Orthorhombic La8Ga6AlTl from first principles

La8Ga6AlTl was derived from La4Ga3Al (Pmm2) by replacing 50% of the Al by Tl in an ordered pattern.

How was it computed?
We optimised the atoms and lattice with plane-wave r2SCAN in VASP, keeping the symmetry. For comparison we relaxed it with PBEsol (VASP) and the machine-learned potential PET-OMAD-S.

Computing times, on virtual CPUs of a shared Intel Xeon server
Method | k-points | One run
r2SCAN (VASP) | 5×5×5 | 12 min on 16 CPUs
PBEsol (VASP) | 5×5×5 | 3.7 min on 16 CPUs
PET-OMAD-S | n/a | under 1 s on 1 CPU
One run is the wall time to compute the 16-atom cell from scratch, at fixed geometry with those k-points, plus any analysis of its bands, orbitals and charges, which differs between methods.

The density of states is a broadened average over interpolated bands, and can be 20% or more from the value at the Fermi level itself. The k-mesh alone can make changes of about 3% in the density of states, so its trend here is hardly resolved.

Where are the atoms?
data_La8Ga6AlTl
_symmetry_space_group_name_H-M 'Fmm2'
_symmetry_Int_Tables_number 42
_cell_length_a 8.624
_cell_length_b 9.319
_cell_length_c 23.061
_cell_angle_alpha 90
_cell_angle_beta 90
_cell_angle_gamma 90
loop_
_atom_site_label
_atom_site_fract_x
_atom_site_fract_y
_atom_site_fract_z
Tl1 0 0 0.5344
Al1 0 0 0.041
Ga1 0.25 0.25 0.3552
Ga2 0.2413 0 0.1098
Ga3 0 0.2512 0.2881
La1 0.25 0.25 0.002
La2 0.2493 0 0.2536
La3 0 0.2524 0.1436
La4 0 0 0.8893
La5 0 0 0.3864

What does the calculation predict?
Method | Formation energy (eV/atom) | Volume per atom (Å³) | Density of states within 0.4 eV of E_F (states/eV per atom)
r2SCAN | −0.638 | 28.96 | 0.91
PBEsol | −0.523 | 27.40 | 1.12
PET-OMAD-S | −0.553 | 27.55 | n/a

It has no band gap in r2SCAN, and the states at the Fermi level are mainly La d. GAM in the program VASP disagrees on the density of states within 0.4 eV of E_F, giving 1.47 states/eV per atom.

What is known of its stability?
At 0 K, PET-OMAD-S finds it unstable, with imaginary vibration at the zone centre (down to 50i cm⁻¹).